Relaxed structures: Ir7Pt

One point defect at a time was put into Ir7Pt: Ir vacancy (site 3 of 4); Pt vacancy. The perfect cell has 32 atoms. Its lattice was held, and the atoms relaxed.

Ir7Pt (Cmmm), relaxed in r2SCAN (VASP):
{"group": "Cmmm", "cell": {"a": 5.461, "b": 7.729, "c": 5.464}, "sites": [["Ir", "2a", 0, 0, 0], ["Ir", "2b", 0, 0.5, 0], ["Ir", "2d", 0, 0, 0.5], ["Ir", "8m", 0.25, 0.25, 0.2471], ["Pt", "2c", 0, 0.5, 0.5]]}

Ir7Pt (Cmmm), relaxed in PBEsol (VASP):
{"group": "Cmmm", "cell": {"a": 5.433, "b": 7.689, "c": 5.435}, "sites": [["Ir", "2a", 0, 0, 0], ["Ir", "2b", 0, 0.5, 0], ["Ir", "2d", 0, 0, 0.5], ["Ir", "8m", 0.25, 0.25, 0.2473], ["Pt", "2c", 0, 0.5, 0.5]]}

A neutral Ir vacancy (site 3 of 4) in Ir7Pt (Cmmm), 32-atom cell, relaxed in r2SCAN (VASP):
{"group": "Fmmm", "cell": {"a": 10.922, "b": 10.929, "c": 15.457}, "sites": [["Ir", "4a", 0, 0, 0], ["Ir", "8c", 0, 0.25, 0.25], ["Ir", "8d", 0.25, 0, 0.25], ["Ir", "8e", 0.25, 0.25, 0], ["Ir", "8f", 0.25, 0.25, 0.25], ["Ir", "8h", 0, 0.2488, 0], ["Ir", "32p", 0.1236, 0.1257, 0.3766], ["Ir", "32p", 0.1259, 0.1268, 0.1257], ["Pt", "8g", 0.245, 0, 0.5], ["Pt", "8i", 0, 0, 0.251]]}

A neutral Ir vacancy (site 3 of 4) in Ir7Pt (Cmmm), 32-atom cell, relaxed in PBEsol (VASP):
{"group": "Fmmm", "cell": {"a": 10.867, "b": 10.871, "c": 15.378}, "sites": [["Ir", "4a", 0, 0, 0], ["Ir", "8c", 0, 0.25, 0.25], ["Ir", "8d", 0.25, 0, 0.25], ["Ir", "8e", 0.25, 0.25, 0], ["Ir", "8f", 0.25, 0.25, 0.25], ["Ir", "8h", 0, 0.2491, 0], ["Ir", "32p", 0.1237, 0.1256, 0.3765], ["Ir", "32p", 0.1258, 0.1267, 0.1257], ["Pt", "8g", 0.2454, 0, 0.5], ["Pt", "8i", 0, 0, 0.2509]]}

A neutral Pt vacancy in Ir7Pt (Cmmm), 32-atom cell, relaxed in r2SCAN (VASP):
{"group": "Fmmm", "cell": {"a": 10.922, "b": 10.929, "c": 15.457}, "sites": [["Ir", "8c", 0, 0.25, 0.25], ["Ir", "8e", 0.25, 0.25, 0], ["Ir", "8f", 0.25, 0.25, 0.25], ["Ir", "8g", 0.2483, 0, 0], ["Ir", "8h", 0, 0.2483, 0], ["Ir", "8i", 0, 0, 0.2489], ["Ir", "32p", 0.1223, 0.1232, 0.1215], ["Ir", "32p", 0.1257, 0.1272, 0.3738], ["Pt", "4b", 0, 0, 0.5], ["Pt", "8d", 0.25, 0, 0.25]]}

A neutral Pt vacancy in Ir7Pt (Cmmm), 32-atom cell, relaxed in PBEsol (VASP):
{"group": "Fmmm", "cell": {"a": 10.867, "b": 10.871, "c": 15.378}, "sites": [["Ir", "8c", 0, 0.25, 0.25], ["Ir", "8e", 0.25, 0.25, 0], ["Ir", "8f", 0.25, 0.25, 0.25], ["Ir", "8g", 0.2482, 0, 0], ["Ir", "8h", 0, 0.2483, 0], ["Ir", "8i", 0, 0, 0.249], ["Ir", "32p", 0.1224, 0.1233, 0.1217], ["Ir", "32p", 0.1256, 0.1271, 0.3739], ["Pt", "4b", 0, 0, 0.5], ["Pt", "8d", 0.25, 0, 0.25]]}
